Relaxed structures: La2WS6

In La2WS6 at 1.5 GPa, every S atom was replaced by Se or Te. Each began in the structure of La2WS6, and the atoms and the lattice relaxed at 1.5 GPa within its symmetry.

La2WSe6 (R-3), at 1.5 GPa, relaxed in PBE (VASP):
{"group": "R-3", "cell": {"a": 7.124, "c": 15.207}, "sites": [["La", "6c", 0, 0, 0.2643], ["Se", "18f", 0.0052, 0.5864, 0.7575], ["W", "3a", 0, 0, 0]]}

La2WTe6 (R-3), at 1.5 GPa, relaxed in PBE (VASP):
{"group": "R-3", "cell": {"a": 7.815, "c": 15.488}, "sites": [["La", "6c", 0, 0, 0.2554], ["Te", "18f", 0.0019, 0.5878, 0.7565], ["W", "3a", 0, 0, 0]]}
